Relaxed structures: HfTiO4

In HfTiO4, every Ti atom was replaced by V, Zr or Sn. Each began in the structure of HfTiO4, and the atoms and the lattice relaxed within its symmetry.

HfZrO4 (P-4m2), held on the lattice of HfTiO4, relaxed in PBE (VASP):
{"group": "P-4m2", "cell": {"a": 3.501, "c": 5.234}, "sites": [["Hf", "1a", 0, 0, 0], ["O", "2g", 0, 0.5, 0.2011], ["O", "2g", 0, 0.5, 0.7052], ["Zr", "1c", 0.5, 0.5, 0.5]]}
